Relaxed structures: Ti2HfCN2

A uniaxial stress strained Ti2HfCN2 along [001]. Positive strain is tensile. Indices refer to the conventional cell of the ordered crystal (I4/mmm). The atoms and the rest of the lattice relaxed, so that the only stress is the imposed one.

Ti2HfCN2 (I4/mmm), relaxed in r2SCAN+D3(BJ) (our DFT code):
{"group": "I4/mmm", "cell": {"a": 3.11, "c": 12.951}, "sites": [["C", "2a", 0, 0, 0], ["Hf", "2b", 0, 0, 0.5], ["N", "4e", 0, 0, 0.3288], ["Ti", "4e", 0, 0, 0.1689]]}

Ti2HfCN2 (I4/mmm), -1.5% uniaxial strain along [001], relaxed in r2SCAN (our DFT code):
{"group": "I4/mmm", "cell": {"a": 3.133, "c": 12.797}, "sites": [["C", "2a", 0, 0, 0], ["Hf", "2b", 0, 0, 0.5], ["N", "4e", 0, 0, 0.3288], ["Ti", "4e", 0, 0, 0.1689]]}

Ti2HfCN2 (I4/mmm), -1.5% uniaxial strain along [001], relaxed in PBEsol (VASP):
{"group": "I4/mmm", "cell": {"a": 3.111, "c": 12.716}, "sites": [["C", "2a", 0, 0, 0], ["Hf", "2b", 0, 0, 0.5], ["N", "4e", 0, 0, 0.329], ["Ti", "4e", 0, 0, 0.169]]}

Ti2HfCN2 (I4/mmm), -3% uniaxial strain along [001], relaxed in r2SCAN (our DFT code):
{"group": "I4/mmm", "cell": {"a": 3.142, "c": 12.602}, "sites": [["C", "2a", 0, 0, 0], ["Hf", "2b", 0, 0, 0.5], ["N", "4e", 0, 0, 0.3287], ["Ti", "4e", 0, 0, 0.1688]]}

Ti2HfCN2 (I4/mmm), -3% uniaxial strain along [001], relaxed in PBEsol (VASP):
{"group": "I4/mmm", "cell": {"a": 3.12, "c": 12.523}, "sites": [["C", "2a", 0, 0, 0], ["Hf", "2b", 0, 0, 0.5], ["N", "4e", 0, 0, 0.3289], ["Ti", "4e", 0, 0, 0.1688]]}

Ti2HfCN2 (I4/mmm), -4.5% uniaxial strain along [001], relaxed in r2SCAN (our DFT code):
{"group": "I4/mmm", "cell": {"a": 3.151, "c": 12.407}, "sites": [["C", "2a", 0, 0, 0], ["Hf", "2b", 0, 0, 0.5], ["N", "4e", 0, 0, 0.3286], ["Ti", "4e", 0, 0, 0.1686]]}

Ti2HfCN2 (I4/mmm), -4.5% uniaxial strain along [001], relaxed in PBEsol (VASP):
{"group": "I4/mmm", "cell": {"a": 3.128, "c": 12.329}, "sites": [["C", "2a", 0, 0, 0], ["Hf", "2b", 0, 0, 0.5], ["N", "4e", 0, 0, 0.3287], ["Ti", "4e", 0, 0, 0.1687]]}

Ti2HfCN2 (I4/mmm), -4.5% uniaxial strain along [001], relaxed in r2SCAN+D3(BJ) (our DFT code):
{"group": "I4/mmm", "cell": {"a": 3.137, "c": 12.368}, "sites": [["C", "2a", 0, 0, 0], ["Hf", "2b", 0, 0, 0.5], ["N", "4e", 0, 0, 0.3286], ["Ti", "4e", 0, 0, 0.1686]]}

Ti2HfCN2 (I4/mmm), -4.5% uniaxial strain along [001], other dimensions held, relaxed in r2SCAN (our DFT code):
{"group": "I4/mmm", "cell": {"a": 3.123, "c": 12.407}, "sites": [["C", "2a", 0, 0, 0], ["Hf", "2b", 0, 0, 0.5], ["N", "4e", 0, 0, 0.3286], ["Ti", "4e", 0, 0, 0.1686]]}

Ti2HfCN2 (I4/mmm), -4.5% uniaxial strain along [001], other dimensions held, relaxed in PBEsol (VASP):
{"group": "I4/mmm", "cell": {"a": 3.103, "c": 12.329}, "sites": [["C", "2a", 0, 0, 0], ["Hf", "2b", 0, 0, 0.5], ["N", "4e", 0, 0, 0.3288], ["Ti", "4e", 0, 0, 0.1686]]}
